Relaxed structures: LiBa2ReO6

In LiBa2ReO6, every Ba atom was replaced by Ca, Sr or Pb. Each began in the structure of LiBa2ReO6, and the atoms and the lattice relaxed within its symmetry.

LiCa2ReO6 (Fm-3m), unstable to distortion according to a learned potential, relaxed in PBEsol (ABINIT):
{"group": "Fm-3m", "cell": {"a": 7.628}, "sites": [["Ca", "8c", 0.25, 0.25, 0.25], ["Li", "4a", 0, 0, 0], ["O", "24e", 0, 0, 0.2562], ["Re", "4b", 0, 0, 0.5]]}

LiSr2ReO6 (Fm-3m), unstable to distortion according to a learned potential, relaxed in PBEsol (ABINIT):
{"group": "Fm-3m", "cell": {"a": 7.802}, "sites": [["Li", "4a", 0, 0, 0], ["O", "24e", 0, 0, 0.2604], ["Re", "4b", 0, 0, 0.5], ["Sr", "8c", 0.25, 0.25, 0.25]]}

LiSr2ReO6 (Fm-3m), held on the lattice of LiBa2ReO6, relaxed in PBEsol (ABINIT):
{"group": "Fm-3m", "cell": {"a": 8.067}, "sites": [["Li", "4a", 0, 0, 0], ["O", "24e", 0, 0, 0.2665], ["Re", "4b", 0, 0, 0.5], ["Sr", "8c", 0.25, 0.25, 0.25]]}
